Relaxed structures: TaWSSe3

Biaxial strain was applied to TaWSSe3 in the (0001) plane. Positive strain is tensile. The atoms and the rest of the lattice relaxed, so that the only stress is the imposed one.

TaWSSe3 (P3m1), relaxed in r2SCAN+rVV10 (VASP):
{"group": "P3m1", "cell": {"a": 3.343, "c": 12.889}, "sites": [["S", "1a", 0, 0, 0.8725], ["Se", "1a", 0, 0, 0.6282], ["Se", "1c", "2/3", "1/3", 0.1156], ["Se", "1c", "2/3", "1/3", 0.3794], ["Ta", "1a", 0, 0, 0.2473], ["W", "1c", "2/3", "1/3", 0.757]]}

TaWSSe3 (P3m1), relaxed in optB88-vdW (CP2K):
{"group": "P3m1", "cell": {"a": 3.372, "c": 12.992}, "sites": [["S", "1a", 0, 0, 0.8734], ["Se", "1a", 0, 0, 0.628], ["Se", "1c", "2/3", "1/3", 0.1148], ["Se", "1c", "2/3", "1/3", 0.379], ["Ta", "1a", 0, 0, 0.2467], ["W", "1c", "2/3", "1/3", 0.7581]]}

TaWSSe3 (P3m1), -0.75% biaxial strain in the (0001) plane, relaxed in PBE+D3(BJ) (VASP):
{"group": "P3m1", "cell": {"a": 3.294, "c": 12.575}, "sites": [["S", "1a", 0, 0, 0.8771], ["Se", "1a", 0, 0, 0.6223], ["Se", "1c", "2/3", "1/3", 0.1104], ["Se", "1c", "2/3", "1/3", 0.3853], ["Ta", "1a", 0, 0, 0.2477], ["W", "1c", "2/3", "1/3", 0.7571]]}

TaWSSe3 (P3m1), -0.75% biaxial strain in the (0001) plane, relaxed in r2SCAN+rVV10 (VASP):
{"group": "P3m1", "cell": {"a": 3.318, "c": 12.923}, "sites": [["S", "1a", 0, 0, 0.8729], ["Se", "1a", 0, 0, 0.6279], ["Se", "1c", "2/3", "1/3", 0.1152], ["Se", "1c", "2/3", "1/3", 0.3796], ["Ta", "1a", 0, 0, 0.2472], ["W", "1c", "2/3", "1/3", 0.7571]]}

TaWSSe3 (P3m1), -0.75% biaxial strain in the (0001) plane, relaxed in optB88-vdW (CP2K):
{"group": "P3m1", "cell": {"a": 3.346, "c": 13.027}, "sites": [["S", "1a", 0, 0, 0.8738], ["Se", "1a", 0, 0, 0.6278], ["Se", "1c", "2/3", "1/3", 0.1145], ["Se", "1c", "2/3", "1/3", 0.3792], ["Ta", "1a", 0, 0, 0.2466], ["W", "1c", "2/3", "1/3", 0.7581]]}

TaWSSe3 (P3m1), +0.75% biaxial strain in the (0001) plane, relaxed in PBE+D3(BJ) (VASP):
{"group": "P3m1", "cell": {"a": 3.343, "c": 12.52}, "sites": [["S", "1a", 0, 0, 0.8761], ["Se", "1a", 0, 0, 0.623], ["Se", "1c", "2/3", "1/3", 0.1114], ["Se", "1c", "2/3", "1/3", 0.3846], ["Ta", "1a", 0, 0, 0.2479], ["W", "1c", "2/3", "1/3", 0.757]]}

TaWSSe3 (P3m1), +0.75% biaxial strain in the (0001) plane, relaxed in r2SCAN+rVV10 (VASP):
{"group": "P3m1", "cell": {"a": 3.369, "c": 12.853}, "sites": [["S", "1a", 0, 0, 0.8721], ["Se", "1a", 0, 0, 0.6284], ["Se", "1c", "2/3", "1/3", 0.116], ["Se", "1c", "2/3", "1/3", 0.3791], ["Ta", "1a", 0, 0, 0.2474], ["W", "1c", "2/3", "1/3", 0.757]]}

TaWSSe3 (P3m1), +0.75% biaxial strain in the (0001) plane, relaxed in optB88-vdW (CP2K):
{"group": "P3m1", "cell": {"a": 3.397, "c": 12.95}, "sites": [["S", "1a", 0, 0, 0.8731], ["Se", "1a", 0, 0, 0.6281], ["Se", "1c", "2/3", "1/3", 0.1152], ["Se", "1c", "2/3", "1/3", 0.3788], ["Ta", "1a", 0, 0, 0.2468], ["W", "1c", "2/3", "1/3", 0.758]]}

TaWSSe3 (P3m1), +1.5% biaxial strain in the (0001) plane, relaxed in PBE+D3(BJ) (VASP):
{"group": "P3m1", "cell": {"a": 3.368, "c": 12.495}, "sites": [["S", "1a", 0, 0, 0.8757], ["Se", "1a", 0, 0, 0.6233], ["Se", "1c", "2/3", "1/3", 0.1119], ["Se", "1c", "2/3", "1/3", 0.3842], ["Ta", "1a", 0, 0, 0.248], ["W", "1c", "2/3", "1/3", 0.7569]]}

TaWSSe3 (P3m1), +1.5% biaxial strain in the (0001) plane, relaxed in r2SCAN+rVV10 (VASP):
{"group": "P3m1", "cell": {"a": 3.394, "c": 12.82}, "sites": [["S", "1a", 0, 0, 0.8718], ["Se", "1a", 0, 0, 0.6287], ["Se", "1c", "2/3", "1/3", 0.1163], ["Se", "1c", "2/3", "1/3", 0.3788], ["Ta", "1a", 0, 0, 0.2474], ["W", "1c", "2/3", "1/3", 0.757]]}

TaWSSe3 (P3m1), +1.5% biaxial strain in the (0001) plane, relaxed in optB88-vdW (CP2K):
{"group": "P3m1", "cell": {"a": 3.422, "c": 12.909}, "sites": [["S", "1a", 0, 0, 0.8727], ["Se", "1a", 0, 0, 0.6282], ["Se", "1c", "2/3", "1/3", 0.1156], ["Se", "1c", "2/3", "1/3", 0.3787], ["Ta", "1a", 0, 0, 0.247], ["W", "1c", "2/3", "1/3", 0.7579]]}

TaWSSe3 (P3m1), +1.5% biaxial strain in the (0001) plane, other dimensions held, relaxed in PBE+D3(BJ) (VASP):
{"group": "P3m1", "cell": {"a": 3.368, "c": 12.548}, "sites": [["S", "1a", 0, 0, 0.8752], ["Se", "1a", 0, 0, 0.6238], ["Se", "1c", "2/3", "1/3", 0.1124], ["Se", "1c", "2/3", "1/3", 0.3837], ["Ta", "1a", 0, 0, 0.2479], ["W", "1c", "2/3", "1/3", 0.7569]]}

TaWSSe3 (P3m1), +1.5% biaxial strain in the (0001) plane, other dimensions held, relaxed in r2SCAN+rVV10 (VASP):
{"group": "P3m1", "cell": {"a": 3.394, "c": 12.891}, "sites": [["S", "1a", 0, 0, 0.871], ["Se", "1a", 0, 0, 0.6291], ["Se", "1c", "2/3", "1/3", 0.1172], ["Se", "1c", "2/3", "1/3", 0.3783], ["Ta", "1a", 0, 0, 0.2476], ["W", "1c", "2/3", "1/3", 0.7568]]}

TaWSSe3 (P3m1), +1.5% biaxial strain in the (0001) plane, other dimensions held, relaxed in optB88-vdW (CP2K):
{"group": "P3m1", "cell": {"a": 3.422, "c": 12.992}, "sites": [["S", "1a", 0, 0, 0.8721], ["Se", "1a", 0, 0, 0.629], ["Se", "1c", "2/3", "1/3", 0.1162], ["Se", "1c", "2/3", "1/3", 0.3779], ["Ta", "1a", 0, 0, 0.2469], ["W", "1c", "2/3", "1/3", 0.7579]]}
